Relaxed structures: Sc3InN4

In Sc3InN4, one In atom in 4 was replaced by Al or Ga. All runs used one cell of 32 atoms, in which the atoms and the lattice relaxed.

Sc3InN4 (C2/m), relaxed in r2SCAN (VASP):
{"group": "C2/m", "cell": {"a": 21.09, "b": 3.22, "c": 5.576, "beta": 95.34}, "sites": [["In", "4i", 0.0644, 0, 0.6883], ["N", "2a", 0, 0, 0], ["N", "2d", 0, 0.5, 0.5], ["N", "4i", 0.1264, 0, 0.3646], ["N", "4i", 0.1286, 0.5, 0.8823], ["N", "4i", 0.2491, 0, 0.7467], ["Sc", "4i", 0.0626, 0.5, 0.1875], ["Sc", "4i", 0.1879, 0, 0.0625], ["Sc", "4i", 0.1883, 0.5, 0.5618]]}

Al substituting for In in Sc3InN4 (C2/m), 1 in 4, relaxed in r2SCAN (VASP):
32
Lattice="-0.5021 -3.1954 5.5138 0.502 -3.1957 -5.5139 10.4623 1.5979 -0.0293" pbc="T T T"
N 10.89 -1.597 -5.477
N 5.614 -1.594 -4.131
Al 9.476 -1.597 -3.837
N 2.972 -3.2 -3.505
Sc 6.841 -3.184 -3.116
N 10.626 -3.103 -2.854
N 10.627 -0.093 -2.855
Sc 4.161 -1.598 -2.426
N 8.062 -1.598 -2.098
In 1.481 -3.196 -1.739
N 5.356 -3.182 -1.391
N 5.365 -0.014 -1.396
Sc 9.249 -3.193 -1.067
Sc 9.25 -0.002 -1.067
N 2.734 -4.8 -0.667
N 2.723 -1.59 -0.663
Sc 6.577 -1.597 -0.36
Sc 6.591 -4.793 -0.346
N 0.007 -3.197 -0.003
Sc 3.899 -3.197 0.335
Sc 3.903 0.001 0.337
N 7.794 -3.282 0.687
N 7.791 0.086 0.687
Sc 1.185 -4.8 1.036
Sc 1.19 -1.592 1.035
N 5.147 -1.6 1.369
In 8.955 -1.598 1.687
N 2.435 -3.192 2.023
Sc 6.336 -3.207 2.398
Sc 3.662 -1.596 3.091
N 7.497 -1.596 3.482
In 0.965 -3.195 3.791

Al substituting for In in Sc3InN4 (C2/m), 1 in 4, relaxed in PBEsol (Quantum ESPRESSO):
32
Lattice="-0.5003 -3.1704 5.4694 0.5003 -3.1706 -5.4695 10.3785 1.5854 -0.0334" pbc="T T T"
N 10.805 -1.585 -5.437
N 5.574 -1.581 -4.097
Al 9.394 -1.585 -3.807
N 2.954 -3.175 -3.487
Sc 6.782 -3.16 -3.093
N 10.543 -3.08 -2.834
N 10.544 -0.091 -2.835
Sc 4.132 -1.586 -2.408
N 7.994 -1.586 -2.077
In 1.479 -3.171 -1.725
N 5.31 -3.158 -1.386
N 5.319 -0.013 -1.391
Sc 9.175 -3.169 -1.061
Sc 9.177 -0.001 -1.062
N 2.724 -4.763 -0.656
N 2.712 -1.577 -0.652
Sc 6.528 -1.584 -0.358
Sc 6.534 -4.755 -0.347
N 0.008 -3.172 -0.003
Sc 3.871 -3.171 0.33
Sc 3.874 0.001 0.332
N 7.718 -3.253 0.67
N 7.715 0.082 0.67
Sc 1.179 -4.761 1.027
Sc 1.184 -1.581 1.025
N 5.108 -1.588 1.359
In 8.876 -1.585 1.669
N 2.42 -3.167 1.997
Sc 6.279 -3.18 2.377
Sc 3.633 -1.584 3.064
N 7.43 -1.584 3.46
In 0.958 -3.17 3.76

Ga substituting for In in Sc3InN4 (C2/m), 1 in 4, relaxed in r2SCAN (VASP):
32
Lattice="-0.5066 -3.2017 5.5269 0.5065 -3.2019 -5.527 10.4861 1.601 -0.0357" pbc="T T T"
N 10.959 -1.6 -5.545
N 5.635 -1.598 -4.143
Ga 9.479 -1.601 -3.837
N 2.977 -3.204 -3.518
Sc 6.85 -3.192 -3.124
N 10.676 -3.134 -2.853
N 10.677 -0.067 -2.853
Sc 4.171 -1.602 -2.434
N 8.051 -1.601 -2.073
In 1.489 -3.202 -1.743
N 5.365 -3.193 -1.401
N 5.37 -0.009 -1.405
Sc 9.272 -3.202 -1.071
Sc 9.272 0 -1.072
N 2.748 -4.806 -0.668
N 2.741 -1.597 -0.666
Sc 6.6 -4.802 -0.352
Sc 6.586 -1.6 -0.363
N 0.005 -3.203 -0.005
Sc 3.908 -3.203 0.334
Sc 3.912 0.001 0.336
N 7.785 -3.256 0.666
N 7.783 0.053 0.666
Sc 1.192 -4.81 1.032
Sc 1.196 -1.594 1.031
N 5.15 -1.603 1.376
In 8.978 -1.601 1.689
N 2.445 -3.199 2.02
Sc 6.341 -3.211 2.404
Sc 3.668 -1.599 3.096
N 7.513 -1.6 3.489
In 0.986 -3.201 3.797

Ga substituting for In in Sc3InN4 (C2/m), 1 in 4, relaxed in PBEsol (Quantum ESPRESSO):
32
Lattice="-0.5055 -3.1759 5.4817 0.5054 -3.1762 -5.4818 10.4003 1.5882 -0.0412" pbc="T T T"
N 10.872 -1.587 -5.506
N 5.594 -1.586 -4.107
Ga 9.397 -1.588 -3.812
N 2.96 -3.179 -3.5
Sc 6.792 -3.167 -3.1
N 10.588 -3.108 -2.837
N 10.59 -0.067 -2.836
Sc 4.142 -1.589 -2.416
N 7.98 -1.588 -2.051
In 1.485 -3.176 -1.73
N 5.318 -3.168 -1.396
N 5.324 -0.009 -1.399
Sc 9.196 -3.177 -1.068
Sc 9.197 0.001 -1.068
N 2.737 -4.768 -0.658
N 2.73 -1.584 -0.655
Sc 6.543 -4.764 -0.353
Sc 6.535 -1.588 -0.362
N 0.006 -3.177 -0.005
Sc 3.879 -3.177 0.329
Sc 3.883 0.001 0.331
N 7.709 -3.228 0.65
N 7.707 0.051 0.65
Sc 1.185 -4.77 1.022
Sc 1.189 -1.582 1.02
N 5.11 -1.59 1.366
In 8.897 -1.588 1.67
N 2.428 -3.174 1.993
Sc 6.283 -3.184 2.382
Sc 3.639 -1.586 3.068
N 7.444 -1.587 3.466
In 0.98 -3.176 3.765
